Relaxed structures: FeSb2S4

Hydrostatic pressure was applied to FeSb2S4. The atoms and the lattice relaxed at each pressure.

FeSb2S4 (Pnma), relaxed in LDA (CP2K):
{"group": "Pnma", "cell": {"a": 11.027, "b": 3.565, "c": 13.378}, "sites": [["Fe", "4c", 0.1684, 0.75, 0.8416], ["S", "4c", 0.0624, 0.25, 0.9016], ["S", "4c", 0.1006, 0.75, 0.6911], ["S", "4c", 0.2172, 0.75, 0.2856], ["S", "4c", 0.2322, 0.25, 0.4858], ["Sb", "4c", 0.0293, 0.75, 0.3922], ["Sb", "4c", 0.1503, 0.25, 0.0851]]}

FeSb2S4 (Pnma), at 2 GPa, relaxed in r2SCAN (VASP):
{"group": "Pnma", "cell": {"a": 11.126, "b": 3.626, "c": 13.55}, "sites": [["Fe", "4c", 0.1693, 0.75, 0.8412], ["S", "4c", 0.0584, 0.25, 0.9031], ["S", "4c", 0.0894, 0.75, 0.6903], ["S", "4c", 0.2143, 0.75, 0.281], ["S", "4c", 0.2317, 0.25, 0.488], ["Sb", "4c", 0.0353, 0.75, 0.3873], ["Sb", "4c", 0.1472, 0.25, 0.0775]]}

FeSb2S4 (Pnma), at 2 GPa, relaxed in PBEsol (VASP):
{"group": "Pnma", "cell": {"a": 10.862, "b": 3.581, "c": 13.198}, "sites": [["Fe", "4c", 0.1642, 0.75, 0.8404], ["S", "4c", 0.0579, 0.25, 0.9032], ["S", "4c", 0.0935, 0.75, 0.6864], ["S", "4c", 0.2199, 0.75, 0.2825], ["S", "4c", 0.2324, 0.25, 0.4855], ["Sb", "4c", 0.0366, 0.75, 0.3974], ["Sb", "4c", 0.1489, 0.25, 0.0887]]}

FeSb2S4 (Pnma), at 2 GPa, relaxed in LDA (CP2K):
{"group": "Pnma", "cell": {"a": 10.899, "b": 3.553, "c": 13.211}, "sites": [["Fe", "4c", 0.1666, 0.75, 0.8412], ["S", "4c", 0.0607, 0.25, 0.9021], ["S", "4c", 0.0984, 0.75, 0.6893], ["S", "4c", 0.2183, 0.75, 0.2844], ["S", "4c", 0.2321, 0.25, 0.486], ["Sb", "4c", 0.0316, 0.75, 0.3949], ["Sb", "4c", 0.15, 0.25, 0.0882]]}

FeSb2S4 (Pnma), at 4 GPa, relaxed in r2SCAN (VASP):
{"group": "Pnma", "cell": {"a": 10.991, "b": 3.611, "c": 13.338}, "sites": [["Fe", "4c", 0.1684, 0.75, 0.8402], ["S", "4c", 0.0573, 0.25, 0.9028], ["S", "4c", 0.0893, 0.75, 0.6876], ["S", "4c", 0.2142, 0.75, 0.28], ["S", "4c", 0.2313, 0.25, 0.4881], ["Sb", "4c", 0.0363, 0.75, 0.3913], ["Sb", "4c", 0.147, 0.25, 0.0809]]}

FeSb2S4 (Pnma), at 4 GPa, relaxed in PBEsol (VASP):
{"group": "Pnma", "cell": {"a": 10.751, "b": 3.569, "c": 13.047}, "sites": [["Fe", "4c", 0.1627, 0.75, 0.8402], ["S", "4c", 0.0567, 0.25, 0.9037], ["S", "4c", 0.0918, 0.75, 0.685], ["S", "4c", 0.2209, 0.75, 0.2814], ["S", "4c", 0.2322, 0.25, 0.486], ["Sb", "4c", 0.0386, 0.75, 0.3997], ["Sb", "4c", 0.1486, 0.25, 0.0918]]}

FeSb2S4 (Pnma), at 4 GPa, relaxed in LDA (CP2K):
{"group": "Pnma", "cell": {"a": 10.79, "b": 3.542, "c": 13.068}, "sites": [["Fe", "4c", 0.165, 0.75, 0.8408], ["S", "4c", 0.0593, 0.25, 0.9025], ["S", "4c", 0.0963, 0.75, 0.6878], ["S", "4c", 0.2194, 0.75, 0.2832], ["S", "4c", 0.2321, 0.25, 0.4861], ["Sb", "4c", 0.0339, 0.75, 0.397], ["Sb", "4c", 0.1496, 0.25, 0.0908]]}

FeSb2S4 (Pnma), at 8 GPa, relaxed in r2SCAN (VASP):
{"group": "Pnma", "cell": {"a": 10.776, "b": 3.583, "c": 13.041}, "sites": [["Fe", "4c", 0.1665, 0.75, 0.8393], ["S", "4c", 0.0556, 0.25, 0.903], ["S", "4c", 0.0882, 0.75, 0.6845], ["S", "4c", 0.2148, 0.75, 0.2785], ["S", "4c", 0.2308, 0.25, 0.4882], ["Sb", "4c", 0.0386, 0.75, 0.3966], ["Sb", "4c", 0.1468, 0.25, 0.0863]]}

FeSb2S4 (Pnma), at 8 GPa, relaxed in PBEsol (VASP):
{"group": "Pnma", "cell": {"a": 10.565, "b": 3.549, "c": 12.809}, "sites": [["Fe", "4c", 0.1602, 0.75, 0.8406], ["S", "4c", 0.0551, 0.25, 0.9051], ["S", "4c", 0.0888, 0.75, 0.6834], ["S", "4c", 0.2227, 0.75, 0.28], ["S", "4c", 0.232, 0.25, 0.4872], ["Sb", "4c", 0.0418, 0.75, 0.4029], ["Sb", "4c", 0.148, 0.25, 0.0972]]}

FeSb2S4 (Pnma), at 8 GPa, relaxed in LDA (CP2K):
{"group": "Pnma", "cell": {"a": 10.603, "b": 3.522, "c": 12.837}, "sites": [["Fe", "4c", 0.1622, 0.75, 0.8408], ["S", "4c", 0.0572, 0.25, 0.9038], ["S", "4c", 0.0927, 0.75, 0.6859], ["S", "4c", 0.2214, 0.75, 0.2817], ["S", "4c", 0.232, 0.25, 0.4868], ["Sb", "4c", 0.0375, 0.75, 0.4001], ["Sb", "4c", 0.149, 0.25, 0.0955]]}
